Relaxed structures: LaSc2Al3

Films of LaSc2Al3 with (110) faces were cut to different thicknesses. Each has the bulk's composition, and bare surfaces. Indices refer to the conventional cell of the ordered crystal (P4/mmm). The in-plane lattice was held at the bulk's, and all atoms relaxed.

LaSc2Al3 (P4/mmm), relaxed in PBEsol:
{"group": "P4/mmm", "cell": {"a": 3.46, "c": 10.611}, "sites": [["Al", "1d", 0.5, 0.5, 0.5], ["Al", "2h", 0.5, 0.5, 0.2015], ["La", "1a", 0, 0, 0], ["Sc", "2g", 0, 0, 0.3482]]}

LaSc2Al3 (P4/mmm), relaxed in r2SCAN+SOC:
{"group": "P4/mmm", "cell": {"a": 3.502, "c": 10.69}, "sites": [["Al", "1d", 0.5, 0.5, 0.5], ["Al", "2h", 0.5, 0.5, 0.2037], ["La", "1a", 0, 0, 0], ["Sc", "2g", 0, 0, 0.3489]]}

The (110) surface of LaSc2Al3 (P4/mmm), 4.9 Å film, relaxed in r2SCAN:
12
Lattice="10.693 0 0 0 4.9525 0 0 0 15.4467" pbc="T T F"
La 0 2.476 6.085
Sc 3.75 2.476 6.239
Sc 6.943 2.476 6.239
Al 5.346 0 6.705
Al 2.126 0 6.829
Al 8.567 0 6.829
Al 2.126 2.476 8.618
Al 8.567 2.476 8.618
Al 5.346 2.476 8.741
Sc 3.75 0 9.207
Sc 6.943 0 9.207
La 0 0 9.362

The (110) surface of LaSc2Al3 (P4/mmm), 4.9 Å film, relaxed in PBEsol:
12
Lattice="10.611 0 0 0 4.8934 0 0 0 15.4467" pbc="T T F"
La 0 2.447 6.121
Sc 3.715 2.447 6.229
Sc 6.896 2.447 6.229
Al 5.306 0 6.745
Al 2.107 0 6.842
Al 8.504 0 6.842
Al 2.107 2.447 8.605
Al 8.504 2.447 8.605
Al 5.306 2.447 8.701
Sc 3.715 0 9.217
Sc 6.896 0 9.217
La 0 0 9.325

The (110) surface of LaSc2Al3 (P4/mmm), 4.9 Å film, relaxed in r2SCAN+SOC:
12
Lattice="10.6895 0 0 0 4.9525 0 0 0 15.4467" pbc="T T F"
La 0 2.476 6.085
Sc 3.75 2.476 6.24
Sc 6.94 2.476 6.24
Al 5.345 0 6.702
Al 2.125 0 6.829
Al 8.564 0 6.829
Al 2.125 2.476 8.618
Al 8.564 2.476 8.618
Al 5.345 2.476 8.745
Sc 3.75 0 9.207
Sc 6.94 0 9.207
La 0 0 9.361

The (110) surface of LaSc2Al3 (P4/mmm), 7.3 Å film, relaxed in r2SCAN:
18
Lattice="10.693 0 0 0 4.9525 0 0 0 17.8934" pbc="T T F"
La 0 2.476 6.098
Al 5.346 0 6.422
Al 2.194 0 6.476
Al 8.499 0 6.476
Sc 3.712 2.476 6.553
Sc 6.981 2.476 6.553
La 0 0 8.947
Sc 3.741 0 8.947
Sc 6.952 0 8.947
Al 2.039 2.476 8.947
Al 5.346 2.476 8.947
Al 8.654 2.476 8.947
Sc 3.712 2.476 11.34
Sc 6.981 2.476 11.34
Al 2.194 0 11.418
Al 8.499 0 11.418
Al 5.346 0 11.472
La 0 2.476 11.796

The (110) surface of LaSc2Al3 (P4/mmm), 7.3 Å film, relaxed in PBEsol:
18
Lattice="10.611 0 0 0 4.8934 0 0 0 17.8934" pbc="T T F"
La 0 2.447 6.151
Al 2.15 0 6.513
Al 5.306 0 6.474
Al 8.461 0 6.513
Sc 3.665 2.447 6.593
Sc 6.946 2.447 6.593
La 0 0 8.947
Sc 3.698 0 8.947
Sc 6.913 0 8.947
Al 1.983 2.447 8.947
Al 5.306 2.447 8.947
Al 8.628 2.447 8.947
Sc 3.665 2.447 11.301
Sc 6.946 2.447 11.301
Al 2.15 0 11.38
Al 5.306 0 11.419
Al 8.461 0 11.38
La 0 2.447 11.742

The (110) surface of LaSc2Al3 (P4/mmm), 7.3 Å film, relaxed in r2SCAN+SOC:
18
Lattice="10.6895 0 0 0 4.9525 0 0 0 17.8934" pbc="T T F"
La 0 2.476 6.098
Al 5.345 0 6.422
Al 2.193 0 6.474
Al 8.496 0 6.474
Sc 3.711 2.476 6.553
Sc 6.978 2.476 6.553
La 0 0 8.947
Sc 3.739 0 8.947
Sc 6.951 0 8.947
Al 2.038 2.476 8.947
Al 5.345 2.476 8.947
Al 8.652 2.476 8.947
Sc 3.711 2.476 11.34
Sc 6.978 2.476 11.34
Al 2.193 0 11.42
Al 8.496 0 11.42
Al 5.345 0 11.472
La 0 2.476 11.795

The (110) surface of LaSc2Al3 (P4/mmm), 9.8 Å film, relaxed in r2SCAN:
24
Lattice="10.693 0 0 0 4.9525 0 0 0 20.34" pbc="T T F"
La 0 2.476 6.174
Sc 3.771 2.476 6.171
Sc 6.922 2.476 6.171
Al 2.21 0 6.688
Al 5.346 0 6.652
Al 8.483 0 6.688
Al 2.185 2.476 8.592
Al 5.346 2.476 8.613
Al 8.508 2.476 8.592
La 0 0 9.158
Sc 3.736 0 9.179
Sc 6.957 0 9.179
La 0 2.476 11.182
Sc 3.736 2.476 11.161
Sc 6.957 2.476 11.161
Al 2.185 0 11.748
Al 5.346 0 11.727
Al 8.508 0 11.748
Al 2.21 2.476 13.652
Al 5.346 2.476 13.688
Al 8.483 2.476 13.652
La 0 0 14.166
Sc 3.771 0 14.169
Sc 6.922 0 14.169

The (110) surface of LaSc2Al3 (P4/mmm), 9.8 Å film, relaxed in PBEsol:
24
Lattice="10.611 0 0 0 4.8934 0 0 0 20.34" pbc="T T F"
La 0 2.447 6.221
Sc 3.734 2.447 6.21
Sc 6.877 2.447 6.21
Al 2.172 0 6.733
Al 5.306 0 6.697
Al 8.439 0 6.733
Al 2.145 2.447 8.61
Al 5.306 2.447 8.625
Al 8.466 2.447 8.61
La 0 0 9.175
Sc 3.703 0 9.198
Sc 6.908 0 9.198
Sc 3.703 2.447 11.142
Sc 6.908 2.447 11.142
La 0 2.447 11.165
Al 2.145 0 11.73
Al 5.306 0 11.715
Al 8.466 0 11.73
Al 2.172 2.447 13.607
Al 5.306 2.447 13.643
Al 8.439 2.447 13.607
La 0 0 14.119
Sc 3.734 0 14.13
Sc 6.877 0 14.13

The (110) surface of LaSc2Al3 (P4/mmm), 9.8 Å film, relaxed in r2SCAN+SOC:
24
Lattice="10.6895 0 0 0 4.9525 0 0 0 20.34" pbc="T T F"
La 0 2.476 6.17
Sc 3.769 2.476 6.172
Sc 6.92 2.476 6.172
Al 2.208 0 6.688
Al 5.345 0 6.653
Al 8.482 0 6.688
Al 2.182 2.476 8.59
Al 5.345 2.476 8.613
Al 8.507 2.476 8.59
La 0 0 9.156
Sc 3.734 0 9.179
Sc 6.955 0 9.179
La 0 2.476 11.184
Sc 3.734 2.476 11.161
Sc 6.955 2.476 11.161
Al 2.182 0 11.75
Al 5.345 0 11.727
Al 8.507 0 11.75
Al 2.208 2.476 13.652
Al 5.345 2.476 13.687
Al 8.482 2.476 13.652
La 0 0 14.17
Sc 3.769 0 14.168
Sc 6.92 0 14.168

The (110) surface of LaSc2Al3 (P4/mmm), 12.2 Å film, relaxed in r2SCAN:
30
Lattice="10.693 0 0 0 4.9525 0 0 0 22.7867" pbc="T T F"
La 0 2.476 6.174
Sc 3.782 2.476 6.381
Sc 6.911 2.476 6.381
Al 5.346 0 6.465
Al 2.198 0 6.575
Al 8.495 0 6.575
Al 2.154 2.476 8.781
Al 8.539 2.476 8.781
Al 5.346 2.476 8.883
La 0 0 9.009
Sc 3.747 0 8.999
Sc 6.946 0 8.999
Al 2.149 0 11.393
Al 5.346 0 11.393
Al 8.544 0 11.393
La 0 2.476 11.393
Sc 3.662 2.476 11.393
Sc 7.031 2.476 11.393
La 0 0 13.778
Sc 3.747 0 13.787
Sc 6.946 0 13.787
Al 5.346 2.476 13.904
Al 2.154 2.476 14.006
Al 8.539 2.476 14.006
Al 2.198 0 16.212
Al 8.495 0 16.212
Al 5.346 0 16.322
Sc 3.782 2.476 16.405
Sc 6.911 2.476 16.405
La 0 2.476 16.612

The (110) surface of LaSc2Al3 (P4/mmm), 12.2 Å film, relaxed in PBEsol:
30
Lattice="10.611 0 0 0 4.8934 0 0 0 22.7867" pbc="T T F"
La 0 2.447 6.252
Sc 3.744 2.447 6.433
Sc 6.867 2.447 6.433
Al 5.306 0 6.537
Al 2.165 0 6.633
Al 8.446 0 6.633
Al 2.116 2.447 8.812
Al 8.495 2.447 8.812
Al 5.306 2.447 8.907
La 0 0 9.031
Sc 3.71 0 9.033
Sc 6.901 0 9.033
Al 2.112 0 11.393
Al 5.306 0 11.393
Al 8.499 0 11.393
La 0 2.447 11.393
Sc 3.631 2.447 11.393
Sc 6.98 2.447 11.393
La 0 0 13.756
Sc 3.71 0 13.754
Sc 6.901 0 13.754
Al 5.306 2.447 13.88
Al 2.116 2.447 13.975
Al 8.495 2.447 13.975
Al 2.165 0 16.154
Al 5.306 0 16.25
Al 8.446 0 16.154
Sc 3.744 2.447 16.354
Sc 6.867 2.447 16.354
La 0 2.447 16.535

The (110) surface of LaSc2Al3 (P4/mmm), 12.2 Å film, relaxed in r2SCAN+SOC:
30
Lattice="10.6895 0 0 0 4.9525 0 0 0 22.7867" pbc="T T F"
La 0 2.476 6.169
Sc 3.78 2.476 6.382
Sc 6.91 2.476 6.382
Al 5.345 0 6.464
Al 2.196 0 6.571
Al 8.493 0 6.571
Al 2.152 2.476 8.781
Al 8.537 2.476 8.781
Al 5.345 2.476 8.883
La 0 0 9.004
Sc 3.744 0 8.998
Sc 6.945 0 8.998
Al 2.148 0 11.393
Al 5.345 0 11.393
Al 8.541 0 11.393
La 0 2.476 11.393
Sc 3.661 2.476 11.393
Sc 7.028 2.476 11.393
La 0 0 13.783
Sc 3.744 0 13.788
Sc 6.945 0 13.788
Al 5.345 2.476 13.903
Al 2.152 2.476 14.006
Al 8.537 2.476 14.006
Al 2.196 0 16.216
Al 8.493 0 16.216
Al 5.345 0 16.323
Sc 3.78 2.476 16.405
Sc 6.91 2.476 16.405
La 0 2.476 16.618
